WRhPd6 (P4/mmm)

This crystal was built from CrRhPd6 (P4/mmm) by replacing Cr by W.

How was it computed?
We optimised the atoms and lattice with plane-wave PBEsol in GPAW, keeping the symmetry. We then ran the hybrid HSE06 (our DFT code) on the result. For comparison we relaxed it with the machine-learned potential SevenNet-l3i5.

Computing times, on virtual CPUs of a shared AMD EPYC server
Method | k-points | One run
PBEsol (GPAW) | 6×6×4 | not given
r2SCAN (our DFT code) | 6×6×4 | 52 s on 1 CPU
MS-PBEl (VASP) | 6×6×4 | not given
HSE06 (our DFT code) | 6×6×4 | 60 s on 12 CPUs
HSE12 (our DFT code) | 6×6×4 | 75 s on 12 CPUs
SevenNet-l3i5 | n/a | under 1 s on 1 CPU
PBEsol+DMFT (w2dynamics) | 12×8×8 | not given
One run is the wall time to compute the 16-atom cell from scratch, at fixed geometry with those k-points, plus any analysis of its bands, orbitals and charges, which differs between methods. DMFT's k-points and times are for primitive cells, which can have fewer atoms, and one run covers its bands and all the iterations of its loop.

HSE06 tends to make a metal's bands too wide and its moments too large, so a GGA is often nearer to measurement. The density of states is a broadened average over interpolated bands, and can be 20% or more from the value at the Fermi level itself.

Where are the atoms?
The crystal is tetragonal (P4/mmm). Its 16-atom cell in fractional coordinates:
a, b, c = 5.49, 5.49, 7.688 Å; α, β, γ = 90°, 90°, 90°
W 0 0 0
W 0 0 0.5
Rh 0.5 0.5 0
Rh 0.5 0.5 0.5
Pd 0 0.5 0
Pd 0.5 0 0
Pd 0.2455 0.2455 0.25
Pd 0.7545 0.7545 0.25
Pd 0.7545 0.2455 0.25
Pd 0.2455 0.7545 0.25
Pd 0 0.5 0.5
Pd 0.5 0 0.5
Pd 0.2455 0.2455 0.75
Pd 0.7545 0.7545 0.75
Pd 0.7545 0.2455 0.75
Pd 0.2455 0.7545 0.75

What does the calculation predict?
Formation energy (eV/atom): PBEsol gives −0.019, SevenNet-l3i5 gives 0.016
Volume per atom (Å³): PBEsol gives 14.49, SevenNet-l3i5 gives 15.38
Bulk modulus (GPa): SevenNet-l3i5 gives 197
Density of states within 0.4 eV of E_F (states/eV per atom): PBEsol gives 1.11, HSE06 gives 0.62

It has no band gap in PBEsol, and the states at the Fermi level are mainly Pd d and Rh d. It has none in HSE06 or HSE12 either. Dynamical mean-field theory (PBEsol+DMFT in w2dynamics; U = 5.1 eV and J = 0.7 eV on Pd d; U = 4.5 eV and J = 0.67 eV on Rh d) describes the paramagnet at 600 K. Such results depend on U and J. The paramagnet is a Fermi liquid. It has a mass enhancement of 1.3 and no large unscreened d moment.

What is known of its stability?
At 0 K, r2SCAN in our DFT code finds no imaginary vibration at the zone centre.